Relaxed structures: TiCrN2

One point defect at a time was put into TiCrN2: N vacancy (next to 2 Cr and 4 Ti); Cr vacancy; N interstitial. The perfect cell has 32 atoms. Its lattice was held, and the atoms relaxed.

A neutral N vacancy (next to 2 Cr and 4 Ti) in TiCrN2 (P4/mmm), 32-atom cell, spin-polarized, relaxed in PBE (Quantum ESPRESSO):
{"group": "I4/mmm", "cell": {"a": 8.416, "c": 8.363}, "sites": [["Cr", "4d", 0, 0.5, 0.25], ["Cr", "4e", 0, 0, 0.2535], ["Cr", "8f", 0.25, 0.25, 0.25], ["N", "2b", 0, 0, 0.5], ["N", "4c", 0, 0.5, 0], ["N", "8h", 0.2483, 0.2483, 0], ["N", "16n", 0, 0.2483, 0.248], ["Ti", "8i", 0, 0.2612, 0], ["Ti", "8j", 0, 0.2477, 0.5]]}

A neutral Cr vacancy in TiCrN2 (P4/mmm), 32-atom cell, spin-polarized, relaxed in PBE (Quantum ESPRESSO):
{"group": "I4/mmm", "cell": {"a": 8.416, "c": 8.363}, "sites": [["Cr", "2b", 0, 0, 0.5], ["Cr", "4c", 0, 0.5, 0], ["Cr", "8h", 0.2448, 0.2448, 0], ["N", "4d", 0, 0.5, 0.25], ["N", "4e", 0, 0, 0.2557], ["N", "8f", 0.25, 0.25, 0.25], ["N", "8i", 0, 0.2606, 0], ["N", "8j", 0, 0.2494, 0.5], ["Ti", "16n", 0, 0.2465, 0.2444]]}

A neutral N interstitial in TiCrN2 (P4/mmm), 32-atom cell, spin-polarized, relaxed in PBE (Quantum ESPRESSO):
{"group": "Fmm2", "cell": {"a": 8.363, "b": 11.902, "c": 11.902}, "sites": [["Cr", "8c", 0, 0.1061, 0.6326], ["Cr", "8c", 0, 0.1315, 0.1428], ["Cr", "8c", 0, 0.1369, 0.3742], ["Cr", "8c", 0, 0.151, 0.879], ["N", "4a", 0, 0, 0.2535], ["N", "4a", 0, 0, 0.4961], ["N", "4a", 0, 0, 0.7677], ["N", "8c", 0, 0.0549, 0.0039], ["N", "8c", 0, 0.2397, 0.5086], ["N", "8c", 0, 0.2446, 0.7471], ["N", "16e", 0.2482, 0.1249, 0.6306], ["N", "16e", 0.2488, 0.1258, 0.3792], ["Ti", "8b", 0.25, 0.25, 0.0039], ["Ti", "8b", 0.25, 0.25, 0.2538], ["Ti", "8d", 0.2396, 0, 0.5061], ["Ti", "8d", 0.2465, 0, 0.756]]}
